Computed properties of LaZrCu2Ga2 (P-6m2)

This crystal was derived from YZrCu2Ga2 (P-6m2) by replacing Y by La.

Method
The geometry is from r2SCAN (500 eV cutoff) under symmetry constraints. Values from the hybrid HSE06 follow a separate relaxation.

Computing times, on virtual CPUs of a shared Intel Xeon server
Method | k-points | One run
r2SCAN | 10×10×5 | 3.6 min on 1 CPU
r2SCAN+D3(BJ)+SOC | 10×10×5 | 4.9 min on 2 CPUs
HSE06 | 8×8×4 | 2.5 min on 6 CPUs
One run is the wall time to compute the 6-atom cell from scratch, at fixed geometry with those k-points, plus any analysis of its bands, orbitals and charges, which differs between methods.

The plasma energy is the unscreened one, from the bands' slopes on the Fermi surface, which was sampled on a fine grid of its own, and not on the k-mesh. It is not the plasmon's energy, which is shifted by transitions between bands. Among metals that have been measured, Drude fits to optical data mostly come within 10% of such values for simple and noble metals. They are up to about 40% lower for transition metals and their compounds, and lower still for strongly correlated ones. The mean over directions is a root mean square. The resistivity is only the part that phonons cause in a perfect, ordered crystal, by the Boltzmann equation with harmonic phonons and no thermal expansion. In tests, half of 74 compounds measured 1.1 to 2 times r2SCAN's value, or 1.2 to 2.1 times PBEsol's, in part from their defects. A quarter measured more, carbides often several times as much, and a few about a third less than was computed. With a mean free path under about 3 nm a real metal's resistivity begins to saturate. That is left out, and may be why PBEsol puts titanium's and vanadium's about 25% high. Vanadium's is 60% high in r2SCAN, which makes its coupling too strong. The mean over directions is the inverse of the mean conductivity, and is near a polycrystal's value. HSE06 tends to make a metal's bands too wide and its moments too large, so a GGA is often nearer to measurement.

Structure
The crystal is hexagonal (P-6m2). Its primitive cell in fractional coordinates:
a, b, c = 4.274, 4.274, 7.339 Å; α, β, γ = 90°, 90°, 120°
Cu 0.3333 0.6667 0.3155
Cu 0.3333 0.6667 0.6845
Ga 0.6667 0.3333 0.2925
Ga 0.6667 0.3333 0.7075
La 0 0 0
Zr 0 0 0.5

Stability
At 0 K, r2SCAN finds no imaginary vibration in a supercell of 192 atoms.

Properties
Property | r2SCAN | HSE06
Formation energy (eV/atom) | −0.519 | −0.509
Volume per atom (Å³) | 19.35 | 19.59
Resistivity from phonons at 300 K (mean over directions), in μΩ cm | 175.1 | n/a
Drude plasma energy (mean over directions), in eV | 2.62 | n/a

It has no band gap in r2SCAN. It has none in HSE06 either. PBEsol in a DFT program disagrees on the resistivity from phonons at 300 K (mean over directions), giving 112.8 μΩ cm.